Relaxed structures: MgZnSn2O6

Biaxial strain was applied to MgZnSn2O6 in the (0001) plane. Positive strain is tensile. The atoms and the rest of the lattice relaxed, so that the only stress is the imposed one.

MgZnSn2O6 (R3), -1.5% biaxial strain in the (0001) plane, relaxed in PBEsol:
{"group": "R3", "cell": {"a": 5.21, "c": 14.271}, "sites": [["Mg", "3a", 0, 0, 0.3556], ["O", "9b", 0.0009, 0.3034, 0.7526], ["O", "9b", 0.0378, 0.6744, 0.9168], ["Sn", "3a", 0, 0, 0.1477], ["Sn", "3a", 0, 0, 0.8505], ["Zn", "3a", 0, 0, 0.6379]]}

MgZnSn2O6 (R3), -0.75% biaxial strain in the (0001) plane, relaxed in PBEsol:
{"group": "R3", "cell": {"a": 5.25, "c": 14.181}, "sites": [["Mg", "3a", 0, 0, 0.6435], ["O", "9b", 0.0082, 0.7048, 0.7498], ["O", "9b", 0.0316, 0.363, 0.914], ["Sn", "3a", 0, 0, 0.1493], ["Sn", "3a", 0, 0, 0.8524], ["Zn", "3a", 0, 0, 0.3633]]}

MgZnSn2O6 (R3), +0.75% biaxial strain in the (0001) plane, relaxed in PBEsol:
{"group": "R3", "cell": {"a": 5.329, "c": 14.008}, "sites": [["Mg", "3a", 0, 0, 0.3583], ["O", "9b", 0.0039, 0.3042, 0.7528], ["O", "9b", 0.0386, 0.6756, 0.917], ["Sn", "3a", 0, 0, 0.1472], ["Sn", "3a", 0, 0, 0.8509], ["Zn", "3a", 0, 0, 0.6344]]}

MgZnSn2O6 (R3), +1.5% biaxial strain in the (0001) plane, relaxed in PBEsol:
{"group": "R3", "cell": {"a": 5.369, "c": 13.925}, "sites": [["Mg", "3a", 0, 0, 0.3591], ["O", "9b", 0.0048, 0.3046, 0.7528], ["O", "9b", 0.0387, 0.6758, 0.917], ["Sn", "3a", 0, 0, 0.1471], ["Sn", "3a", 0, 0, 0.851], ["Zn", "3a", 0, 0, 0.6333]]}

MgZnSn2O6 (R3), +1.5% biaxial strain in the (0001) plane, other dimensions held, relaxed in PBEsol:
{"group": "R3", "cell": {"a": 5.369, "c": 14.093}, "sites": [["Mg", "3a", 0, 0, 0.3588], ["O", "9b", 0.0052, 0.305, 0.7532], ["O", "9b", 0.0386, 0.6761, 0.9166], ["Sn", "3a", 0, 0, 0.1478], ["Sn", "3a", 0, 0, 0.8503], ["Zn", "3a", 0, 0, 0.6335]]}
